Crystal record: BaSrPb4Te6 (C2/m)

This crystal was modelled from SrPb2Te3 (Immm) by replacing 50% of the Sr by Ba in an ordered pattern.

HSE06: hybrid DFT (our DFT code), gave the structure
r2SCAN: meta-GGA DFT (our DFT code), relaxed for itself
r2SCAN+rVV10+SOC: meta-GGA DFT (our DFT code), relaxed for itself
PET-OMat-S: machine-learned potential, relaxed for itself

Computing times, on virtual CPUs of a shared AMD EPYC server
Method | k-points | One run
HSE06 (our DFT code) | 2×2×2 | 41 s on 2 CPUs
r2SCAN (our DFT code) | 4×4×4 | 73 s on 2 CPUs
r2SCAN+rVV10+SOC (our DFT code) | 4×4×4 | 58 s on 6 CPUs
mTASK (VASP) | 4×4×4 | not given
DD-PBE0 (our DFT code) | 2×2×2 | 36 s on 2 CPUs
PET-OMat-S | n/a | under 1 s on 1 CPU
One run is the wall time to compute the 12-atom cell from scratch, at fixed geometry with those k-points, plus any analysis of its bands, orbitals and charges, which differs between methods. One run of DD-PBE0 (our DFT code) leaves out the run for its permittivity. Semilocal runs correct the energies, forces and stresses of HSE06 (our DFT code) for a coarse k-mesh, and a single run's time leaves them out.

The HSE06 k-mesh is coarse, which can put its gap about 0.05 eV off.

data_BaSrPb4Te6
_symmetry_space_group_name_H-M 'C2/m'
_symmetry_Int_Tables_number 12
_cell_length_a 8.14
_cell_length_b 14.126
_cell_length_c 8.125
_cell_angle_alpha 90
_cell_angle_beta 109.38
_cell_angle_gamma 90
loop_
_atom_site_label
_atom_site_fract_x
_atom_site_fract_y
_atom_site_fract_z
Ba1 0 0 0
Sr1 0 0.5 0.5
Te1 0.741 0 0.2511
Te2 0.2565 0.1744 0.2555
Pb1 0 0.1675 0.5
Pb2 0 0.3356 0

Ba has 6 Te at 3.39 to 3.44 Å; Sr has 6 Te at 3.25 to 3.37 Å.

Property | HSE06 | r2SCAN | r2SCAN+rVV10+SOC | PET-OMat-S
Band gap (eV) | 1.80 | 1.61 | 0.73 | n/a
Formation energy (eV/atom) | −0.962 | −1.016 | −0.932 | −0.852
Volume per atom (Å³) | 36.72 | 36.99 | 36.20 | 37.44
Bulk modulus (GPa) | n/a | n/a | n/a | 35
Harmonic-mean electron mass (m_e) | n/a | n/a | 0.128 | n/a
Harmonic-mean hole mass (m_e) | n/a | 0.22 | 0.16 | n/a

In HSE06 the gap is nearly direct in this ordered cell.

At 0 K, HSE06 finds a vibration that is very soft or unstable, though PBEsol in our DFT code finds no imaginary vibration at the zone centre.